Relaxed structures: HfAu2Al

In HfAu2Al, one Au atom in 16 was replaced by Zn or Pt. All runs used one cell of 32 atoms, in which the atoms and the lattice relaxed.

HfAu2Al (Fm-3m), relaxed in r2SCAN (our DFT code):
{"group": "Fm-3m", "cell": {"a": 6.572}, "sites": [["Al", "4b", 0, 0, 0.5], ["Au", "8c", 0.25, 0.25, 0.25], ["Hf", "4a", 0, 0, 0]]}

HfAu2Al (Fm-3m), relaxed in vdW-DF2 (VASP):
{"group": "Fm-3m", "cell": {"a": 6.783}, "sites": [["Al", "4b", 0, 0, 0.5], ["Au", "8c", 0.25, 0.25, 0.25], ["Hf", "4a", 0, 0, 0]]}

HfAu2Al (Fm-3m), relaxed in r2SCAN+SOC (our DFT code):
{"group": "Fm-3m", "cell": {"a": 6.56}, "sites": [["Al", "4b", 0, 0, 0.5], ["Au", "8c", 0.25, 0.25, 0.25], ["Hf", "4a", 0, 0, 0]]}

HfAu2Al (Fm-3m), relaxed in HSE06 (our DFT code):
{"group": "Fm-3m", "cell": {"a": 6.581}, "sites": [["Al", "4b", 0, 0, 0.5], ["Au", "8c", 0.25, 0.25, 0.25], ["Hf", "4a", 0, 0, 0]]}

Zn substituting for Au in HfAu2Al (Fm-3m), 1 in 16, relaxed in r2SCAN (our DFT code):
{"group": "F-43m", "cell": {"a": 13.131}, "sites": [["Al", "16e", 0.1247, 0.1247, 0.3753], ["Al", "16e", 0.1261, 0.1261, 0.8739], ["Au", "4b", 0, 0, 0.5], ["Au", "4c", 0.25, 0.25, 0.25], ["Au", "4d", 0.25, 0.25, 0.75], ["Au", "24f", 0, 0, 0.2382], ["Au", "24g", 0.005, 0.25, 0.75], ["Hf", "16e", 0.1221, 0.1221, 0.6221], ["Hf", "16e", 0.1272, 0.1272, 0.1272], ["Zn", "4a", 0, 0, 0]]}

Zn substituting for Au in HfAu2Al (Fm-3m), 1 in 16, relaxed in PBEsol (our DFT code):
{"group": "F-43m", "cell": {"a": 13.066}, "sites": [["Al", "16e", 0.1248, 0.1248, 0.3752], ["Al", "16e", 0.1261, 0.1261, 0.8739], ["Au", "4b", 0, 0, 0.5], ["Au", "4c", 0.25, 0.25, 0.25], ["Au", "4d", 0.25, 0.25, 0.75], ["Au", "24f", 0, 0, 0.2397], ["Au", "24g", 0.0043, 0.25, 0.75], ["Hf", "16e", 0.1224, 0.1224, 0.6224], ["Hf", "16e", 0.1268, 0.1268, 0.1268], ["Zn", "4a", 0, 0, 0]]}

Zn substituting for Au in HfAu2Al (Fm-3m), 1 in 16, relaxed in vdW-DF2 (VASP):
{"group": "F-43m", "cell": {"a": 13.556}, "sites": [["Al", "16e", 0.1244, 0.1244, 0.3756], ["Al", "16e", 0.1263, 0.1263, 0.8737], ["Au", "4b", 0, 0, 0.5], ["Au", "4c", 0.25, 0.25, 0.25], ["Au", "4d", 0.25, 0.25, 0.75], ["Au", "24f", 0, 0, 0.2389], ["Au", "24g", 0.0042, 0.25, 0.75], ["Hf", "16e", 0.1223, 0.1223, 0.6223], ["Hf", "16e", 0.1271, 0.1271, 0.1271], ["Zn", "4a", 0, 0, 0]]}

Zn substituting for Au in HfAu2Al (Fm-3m), 1 in 16, relaxed in r2SCAN+SOC (our DFT code):
{"group": "F-43m", "cell": {"a": 13.107}, "sites": [["Al", "16e", 0.1246, 0.1246, 0.3754], ["Al", "16e", 0.1263, 0.1263, 0.8737], ["Au", "4b", 0, 0, 0.5], ["Au", "4c", 0.25, 0.25, 0.25], ["Au", "4d", 0.25, 0.25, 0.75], ["Au", "24f", 0, 0, 0.2369], ["Au", "24g", 0.0057, 0.25, 0.75], ["Hf", "16e", 0.1218, 0.1218, 0.6218], ["Hf", "16e", 0.1276, 0.1276, 0.1276], ["Zn", "4a", 0, 0, 0]]}

Zn substituting for Au in HfAu2Al (Fm-3m), 1 in 16, relaxed in HSE06 (our DFT code):
{"group": "F-43m", "cell": {"a": 13.152}, "sites": [["Al", "16e", 0.1247, 0.1247, 0.3753], ["Al", "16e", 0.1263, 0.1263, 0.8737], ["Au", "4b", 0, 0, 0.5], ["Au", "4c", 0.25, 0.25, 0.25], ["Au", "4d", 0.25, 0.25, 0.75], ["Au", "24f", 0, 0, 0.2397], ["Au", "24g", 0.0041, 0.25, 0.75], ["Hf", "16e", 0.1225, 0.1225, 0.6225], ["Hf", "16e", 0.1269, 0.1269, 0.1269], ["Zn", "4a", 0, 0, 0]]}

Pt substituting for Au in HfAu2Al (Fm-3m), 1 in 16, relaxed in r2SCAN (our DFT code):
{"group": "F-43m", "cell": {"a": 13.126}, "sites": [["Al", "16e", 0.1226, 0.1226, 0.8774], ["Al", "16e", 0.1258, 0.1258, 0.3742], ["Au", "4b", 0, 0, 0.5], ["Au", "4c", 0.25, 0.25, 0.25], ["Au", "4d", 0.25, 0.25, 0.75], ["Au", "24f", 0, 0, 0.2546], ["Au", "24g", 0.0026, 0.25, 0.25], ["Hf", "16e", 0.1221, 0.1221, 0.1221], ["Hf", "16e", 0.1264, 0.1264, 0.6264], ["Pt", "4a", 0, 0, 0]]}

Pt substituting for Au in HfAu2Al (Fm-3m), 1 in 16, relaxed in PBEsol (our DFT code):
{"group": "F-43m", "cell": {"a": 13.062}, "sites": [["Al", "16e", 0.1228, 0.1228, 0.8772], ["Al", "16e", 0.1257, 0.1257, 0.3743], ["Au", "4b", 0, 0, 0.5], ["Au", "4c", 0.25, 0.25, 0.25], ["Au", "4d", 0.25, 0.25, 0.75], ["Au", "24f", 0, 0, 0.254], ["Au", "24g", 0.0023, 0.25, 0.25], ["Hf", "16e", 0.1223, 0.1223, 0.1223], ["Hf", "16e", 0.1262, 0.1262, 0.6262], ["Pt", "4a", 0, 0, 0]]}

Pt substituting for Au in HfAu2Al (Fm-3m), 1 in 16, relaxed in vdW-DF2 (VASP):
{"group": "F-43m", "cell": {"a": 13.546}, "sites": [["Al", "16e", 0.1218, 0.1218, 0.8782], ["Al", "16e", 0.1263, 0.1263, 0.3737], ["Au", "4b", 0, 0, 0.5], ["Au", "4c", 0.25, 0.25, 0.25], ["Au", "4d", 0.25, 0.25, 0.75], ["Au", "24f", 0, 0, 0.256], ["Au", "24g", 0.0028, 0.25, 0.25], ["Hf", "16e", 0.1212, 0.1212, 0.1212], ["Hf", "16e", 0.1268, 0.1268, 0.6268], ["Pt", "4a", 0, 0, 0]]}

Pt substituting for Au in HfAu2Al (Fm-3m), 1 in 16, relaxed in r2SCAN+SOC (our DFT code):
{"group": "F-43m", "cell": {"a": 13.102}, "sites": [["Al", "16e", 0.1228, 0.1228, 0.8772], ["Al", "16e", 0.1258, 0.1258, 0.3742], ["Au", "4b", 0, 0, 0.5], ["Au", "4c", 0.25, 0.25, 0.25], ["Au", "4d", 0.25, 0.25, 0.75], ["Au", "24f", 0, 0, 0.2552], ["Au", "24g", 0.003, 0.25, 0.25], ["Hf", "16e", 0.122, 0.122, 0.122], ["Hf", "16e", 0.1266, 0.1266, 0.6266], ["Pt", "4a", 0, 0, 0]]}

Pt substituting for Au in HfAu2Al (Fm-3m), 1 in 16, relaxed in HSE06 (our DFT code):
{"group": "F-43m", "cell": {"a": 13.143}, "sites": [["Al", "16e", 0.1225, 0.1225, 0.8775], ["Al", "16e", 0.1257, 0.1257, 0.3743], ["Au", "4b", 0, 0, 0.5], ["Au", "4c", 0.25, 0.25, 0.25], ["Au", "4d", 0.25, 0.25, 0.75], ["Au", "24f", 0, 0, 0.2541], ["Au", "24g", 0.0021, 0.25, 0.25], ["Hf", "16e", 0.1223, 0.1223, 0.1223], ["Hf", "16e", 0.1262, 0.1262, 0.6262], ["Pt", "4a", 0, 0, 0]]}
